Relaxed structures: RuB2

A uniaxial stress strained RuB2 along [0001]. Positive strain is tensile. The atoms and the rest of the lattice relaxed, so that the only stress is the imposed one.

RuB2 (P63/mmc), relaxed in r2SCAN-L (VASP):
{"group": "P6_3/mmc", "cell": {"a": 2.917, "c": 7.287}, "sites": [["B", "4f", "1/3", "2/3", 0.5515], ["Ru", "2c", "1/3", "2/3", 0.25]]}

RuB2 (P63/mmc), relaxed in HSE06 (our DFT code):
{"group": "P6_3/mmc", "cell": {"a": 2.904, "c": 7.177}, "sites": [["B", "4f", "1/3", "2/3", 0.5551], ["Ru", "2c", "1/3", "2/3", 0.25]]}

RuB2 (P63/mmc), relaxed in rev-vdW-DF2 (CP2K):
{"group": "P6_3/mmc", "cell": {"a": 2.914, "c": 7.299}, "sites": [["B", "4f", "1/3", "2/3", 0.552], ["Ru", "2c", "1/3", "2/3", 0.25]]}

RuB2 (P63/mmc), -1% uniaxial strain along [0001], relaxed in r2SCAN (our DFT code):
{"group": "P6_3/mmc", "cell": {"a": 2.919, "c": 7.173}, "sites": [["B", "4f", "1/3", "2/3", 0.5535], ["Ru", "2c", "1/3", "2/3", 0.25]]}

RuB2 (P63/mmc), -1% uniaxial strain along [0001], relaxed in PBEsol (our DFT code):
{"group": "P6_3/mmc", "cell": {"a": 2.904, "c": 7.161}, "sites": [["B", "4f", "1/3", "2/3", 0.5537], ["Ru", "2c", "1/3", "2/3", 0.25]]}

RuB2 (P63/mmc), -1% uniaxial strain along [0001], relaxed in LDA (Quantum ESPRESSO):
{"group": "P6_3/mmc", "cell": {"a": 2.887, "c": 7.122}, "sites": [["B", "4f", "1/3", "2/3", 0.5536], ["Ru", "2c", "1/3", "2/3", 0.25]]}

RuB2 (P63/mmc), -1% uniaxial strain along [0001], relaxed in r2SCAN-L (VASP):
{"group": "P6_3/mmc", "cell": {"a": 2.925, "c": 7.214}, "sites": [["B", "4f", "1/3", "2/3", 0.5523], ["Ru", "2c", "1/3", "2/3", 0.25]]}

RuB2 (P63/mmc), -1% uniaxial strain along [0001], relaxed in r2SCAN+SOC (our DFT code):
{"group": "P6_3/mmc", "cell": {"a": 2.92, "c": 7.172}, "sites": [["B", "4f", "1/3", "2/3", 0.5535], ["Ru", "2c", "1/3", "2/3", 0.25]]}

RuB2 (P63/mmc), -1% uniaxial strain along [0001], relaxed in HSE06 (our DFT code):
{"group": "P6_3/mmc", "cell": {"a": 2.911, "c": 7.105}, "sites": [["B", "4f", "1/3", "2/3", 0.5556], ["Ru", "2c", "1/3", "2/3", 0.25]]}

RuB2 (P63/mmc), +1% uniaxial strain along [0001], relaxed in r2SCAN (our DFT code):
{"group": "P6_3/mmc", "cell": {"a": 2.904, "c": 7.318}, "sites": [["B", "4f", "1/3", "2/3", 0.5521], ["Ru", "2c", "1/3", "2/3", 0.25]]}

RuB2 (P63/mmc), +1% uniaxial strain along [0001], relaxed in PBEsol (our DFT code):
{"group": "P6_3/mmc", "cell": {"a": 2.888, "c": 7.306}, "sites": [["B", "4f", "1/3", "2/3", 0.5524], ["Ru", "2c", "1/3", "2/3", 0.25]]}

RuB2 (P63/mmc), +1% uniaxial strain along [0001], relaxed in LDA (Quantum ESPRESSO):
{"group": "P6_3/mmc", "cell": {"a": 2.871, "c": 7.266}, "sites": [["B", "4f", "1/3", "2/3", 0.5523], ["Ru", "2c", "1/3", "2/3", 0.25]]}

RuB2 (P63/mmc), +1% uniaxial strain along [0001], relaxed in r2SCAN-L (VASP):
{"group": "P6_3/mmc", "cell": {"a": 2.91, "c": 7.36}, "sites": [["B", "4f", "1/3", "2/3", 0.5508], ["Ru", "2c", "1/3", "2/3", 0.25]]}

RuB2 (P63/mmc), +1% uniaxial strain along [0001], relaxed in r2SCAN+SOC (our DFT code):
{"group": "P6_3/mmc", "cell": {"a": 2.905, "c": 7.317}, "sites": [["B", "4f", "1/3", "2/3", 0.5521], ["Ru", "2c", "1/3", "2/3", 0.25]]}

RuB2 (P63/mmc), +1% uniaxial strain along [0001], relaxed in HSE06 (our DFT code):
{"group": "P6_3/mmc", "cell": {"a": 2.898, "c": 7.248}, "sites": [["B", "4f", "1/3", "2/3", 0.5547], ["Ru", "2c", "1/3", "2/3", 0.25]]}

RuB2 (P63/mmc), +2% uniaxial strain along [0001], relaxed in r2SCAN (our DFT code):
{"group": "P6_3/mmc", "cell": {"a": 2.897, "c": 7.391}, "sites": [["B", "4f", "1/3", "2/3", 0.5515], ["Ru", "2c", "1/3", "2/3", 0.25]]}

RuB2 (P63/mmc), +2% uniaxial strain along [0001], relaxed in PBEsol (our DFT code):
{"group": "P6_3/mmc", "cell": {"a": 2.881, "c": 7.378}, "sites": [["B", "4f", "1/3", "2/3", 0.5519], ["Ru", "2c", "1/3", "2/3", 0.25]]}

RuB2 (P63/mmc), +2% uniaxial strain along [0001], relaxed in LDA (Quantum ESPRESSO):
{"group": "P6_3/mmc", "cell": {"a": 2.864, "c": 7.338}, "sites": [["B", "4f", "1/3", "2/3", 0.5517], ["Ru", "2c", "1/3", "2/3", 0.25]]}

RuB2 (P63/mmc), +2% uniaxial strain along [0001], relaxed in r2SCAN-L (VASP):
{"group": "P6_3/mmc", "cell": {"a": 2.903, "c": 7.432}, "sites": [["B", "4f", "1/3", "2/3", 0.5501], ["Ru", "2c", "1/3", "2/3", 0.25]]}

RuB2 (P63/mmc), +2% uniaxial strain along [0001], relaxed in r2SCAN+SOC (our DFT code):
{"group": "P6_3/mmc", "cell": {"a": 2.898, "c": 7.39}, "sites": [["B", "4f", "1/3", "2/3", 0.5515], ["Ru", "2c", "1/3", "2/3", 0.25]]}

RuB2 (P63/mmc), +2% uniaxial strain along [0001], relaxed in HSE06 (our DFT code):
{"group": "P6_3/mmc", "cell": {"a": 2.891, "c": 7.32}, "sites": [["B", "4f", "1/3", "2/3", 0.5542], ["Ru", "2c", "1/3", "2/3", 0.25]]}

RuB2 (P63/mmc), +2% uniaxial strain along [0001], relaxed in rev-vdW-DF2 (CP2K):
{"group": "P6_3/mmc", "cell": {"a": 2.899, "c": 7.445}, "sites": [["B", "4f", "1/3", "2/3", 0.5505], ["Ru", "2c", "1/3", "2/3", 0.25]]}

RuB2 (P63/mmc), +2% uniaxial strain along [0001], other dimensions held, relaxed in r2SCAN (our DFT code):
{"group": "P6_3/mmc", "cell": {"a": 2.911, "c": 7.391}, "sites": [["B", "4f", "1/3", "2/3", 0.5517], ["Ru", "2c", "1/3", "2/3", 0.25]]}

RuB2 (P63/mmc), +2% uniaxial strain along [0001], other dimensions held, relaxed in PBEsol (our DFT code):
{"group": "P6_3/mmc", "cell": {"a": 2.896, "c": 7.378}, "sites": [["B", "4f", "1/3", "2/3", 0.5521], ["Ru", "2c", "1/3", "2/3", 0.25]]}

RuB2 (P63/mmc), +2% uniaxial strain along [0001], other dimensions held, relaxed in LDA (Quantum ESPRESSO):
{"group": "P6_3/mmc", "cell": {"a": 2.879, "c": 7.338}, "sites": [["B", "4f", "1/3", "2/3", 0.552], ["Ru", "2c", "1/3", "2/3", 0.25]]}

RuB2 (P63/mmc), +2% uniaxial strain along [0001], other dimensions held, relaxed in r2SCAN-L (VASP):
{"group": "P6_3/mmc", "cell": {"a": 2.917, "c": 7.432}, "sites": [["B", "4f", "1/3", "2/3", 0.5503], ["Ru", "2c", "1/3", "2/3", 0.25]]}

RuB2 (P63/mmc), +2% uniaxial strain along [0001], other dimensions held, relaxed in r2SCAN+SOC (our DFT code):
{"group": "P6_3/mmc", "cell": {"a": 2.912, "c": 7.39}, "sites": [["B", "4f", "1/3", "2/3", 0.5517], ["Ru", "2c", "1/3", "2/3", 0.25]]}

RuB2 (P63/mmc), +2% uniaxial strain along [0001], other dimensions held, relaxed in HSE06 (our DFT code):
{"group": "P6_3/mmc", "cell": {"a": 2.904, "c": 7.32}, "sites": [["B", "4f", "1/3", "2/3", 0.5544], ["Ru", "2c", "1/3", "2/3", 0.25]]}
